Relaxed structures: Ni

In pure Ni, one Ni atom in 27 was replaced by Cu or Ag. All runs used one cell of 27 atoms, in which the atoms and the lattice relaxed.

Cu substituting for Ni in Ni (Fm-3m), 1 in 27, spin-polarized, relaxed in PBE (VASP):
{"group": "Fm-3m", "cell": {"a": 10.567}, "sites": [["Cu", "4a", 0, 0, 0], ["Ni", "24e", 0, 0, 0.333], ["Ni", "32f", 0.1668, 0.1668, 0.3332], ["Ni", "48h", 0, 0.1673, 0.1673]]}

Ag substituting for Ni in Ni (Fm-3m), 1 in 27, spin-polarized, relaxed in PBE (VASP):
{"group": "Fm-3m", "cell": {"a": 10.639}, "sites": [["Ag", "4a", 0, 0, 0], ["Ni", "24e", 0, 0, 0.3331], ["Ni", "32f", 0.1667, 0.1667, 0.3333], ["Ni", "48h", 0, 0.1702, 0.1702]]}
